Relaxed structures: ScHfZr2

Films of ScHfZr2 with (001) faces were cut to different thicknesses. Each has the bulk's composition, and bare surfaces. Indices refer to the conventional cell of the ordered crystal (Pnma). The in-plane lattice was held at the bulk's, and all atoms relaxed.

ScHfZr2 (Pnma), relaxed in PBEsol:
{"group": "Pnma", "cell": {"a": 5.541, "b": 5.03, "c": 12.815}, "sites": [["Hf", "4c", 0.079, 0.25, 0.4387], ["Sc", "4c", 0.0853, 0.25, 0.9377], ["Zr", "4c", 0.0788, 0.25, 0.685], ["Zr", "4c", 0.0849, 0.25, 0.189]]}

The (001) surface of ScHfZr2 (Pnma), 6.4 Å film, relaxed in r2SCAN:
8
Lattice="5.631 0 0 0 5.0789 0 0 0 17.8435" pbc="T T F"
Zr 3.148 1.27 6.575
Zr 5.35 3.809 6.604
Sc 2.349 3.809 8.143
Hf 0.469 1.27 8.175
Sc 3.282 1.27 9.7
Hf 5.162 3.809 9.668
Zr 0.281 1.27 11.239
Zr 2.483 3.809 11.269

The (001) surface of ScHfZr2 (Pnma), 6.4 Å film, relaxed in PBEsol:
8
Lattice="5.5413 0 0 0 5.0298 0 0 0 17.8435" pbc="T T F"
Zr 3.129 1.257 6.614
Zr 5.234 3.772 6.652
Hf 0.457 1.257 8.173
Sc 2.317 3.772 8.151
Sc 3.224 1.257 9.693
Hf 5.085 3.772 9.671
Zr 0.307 1.257 11.192
Zr 2.412 3.772 11.23

The (001) surface of ScHfZr2 (Pnma), 12.8 Å film, relaxed in r2SCAN:
16
Lattice="5.631 0 0 0 5.0789 0 0 0 24.2513" pbc="T T F"
Zr 3.139 1.27 6.513
Zr 5.35 3.809 6.543
Hf 0.472 1.27 8.107
Sc 2.33 3.809 8.077
Hf 5.187 3.809 9.645
Sc 3.278 1.27 9.655
Zr 0.429 1.27 11.268
Zr 2.338 3.809 11.323
Zr 5.154 3.809 12.928
Zr 3.244 1.27 12.983
Sc 0.463 1.27 14.596
Hf 2.372 3.809 14.606
Hf 3.287 1.27 16.144
Sc 5.146 3.809 16.174
Zr 0.324 1.27 17.738
Zr 2.535 3.809 17.709

The (001) surface of ScHfZr2 (Pnma), 12.8 Å film, relaxed in PBEsol:
16
Lattice="5.5413 0 0 0 5.0298 0 0 0 24.2513" pbc="T T F"
Zr 3.122 1.257 6.604
Zr 5.236 3.772 6.636
Sc 2.292 3.772 8.138
Hf 0.461 1.257 8.16
Sc 3.22 1.257 9.704
Hf 5.107 3.772 9.696
Zr 0.425 1.257 11.28
Zr 2.302 3.772 11.341
Zr 5.073 3.772 12.91
Zr 3.195 1.257 12.972
Sc 0.45 1.257 14.547
Hf 2.337 3.772 14.556
Hf 3.231 1.257 16.091
Sc 5.063 3.772 16.113
Zr 0.351 1.257 17.647
Zr 2.466 3.772 17.615

The (001) surface of ScHfZr2 (Pnma), 19.2 Å film, relaxed in r2SCAN:
24
Lattice="5.631 0 0 0 5.0789 0 0 0 30.659" pbc="T T F"
Zr 3.145 1.27 6.461
Zr 5.356 3.809 6.49
Sc 2.337 3.809 8.02
Hf 0.478 1.27 8.051
Sc 3.284 1.27 9.603
Hf 5.195 3.809 9.59
Zr 0.442 1.27 11.215
Zr 2.339 3.809 11.269
Zr 3.251 1.27 12.926
Zr 5.156 3.809 12.87
Sc 0.483 1.27 14.522
Hf 2.373 3.809 14.535
Hf 3.258 1.27 16.124
Sc 5.148 3.809 16.137
Zr 2.38 3.809 17.733
Zr 0.475 1.27 17.789
Zr 3.292 1.27 19.39
Zr 5.189 3.809 19.444
Hf 0.436 1.27 21.069
Sc 2.347 3.809 21.056
Sc 3.294 1.27 22.639
Hf 5.153 3.809 22.608
Zr 0.275 1.27 24.169
Zr 2.486 3.809 24.198

The (001) surface of ScHfZr2 (Pnma), 19.2 Å film, relaxed in PBEsol:
24
Lattice="5.5413 0 0 0 5.0298 0 0 0 30.659" pbc="T T F"
Zr 3.123 1.257 6.603
Zr 5.242 3.772 6.636
Sc 2.298 3.772 8.137
Hf 0.464 1.257 8.158
Sc 3.225 1.257 9.703
Hf 5.112 3.772 9.696
Zr 0.438 1.257 11.281
Zr 2.303 3.772 11.341
Zr 5.074 3.772 12.906
Zr 3.199 1.257 12.963
Sc 0.474 1.257 14.53
Hf 2.337 3.772 14.545
Hf 3.204 1.257 16.114
Sc 5.068 3.772 16.129
Zr 2.342 3.772 17.696
Zr 0.467 1.257 17.753
Zr 3.239 1.257 19.318
Zr 5.103 3.772 19.378
Hf 0.429 1.257 20.963
Sc 2.317 3.772 20.956
Sc 3.243 1.257 22.522
Hf 5.077 3.772 22.501
Zr 0.3 1.257 24.023
Zr 2.418 3.772 24.056
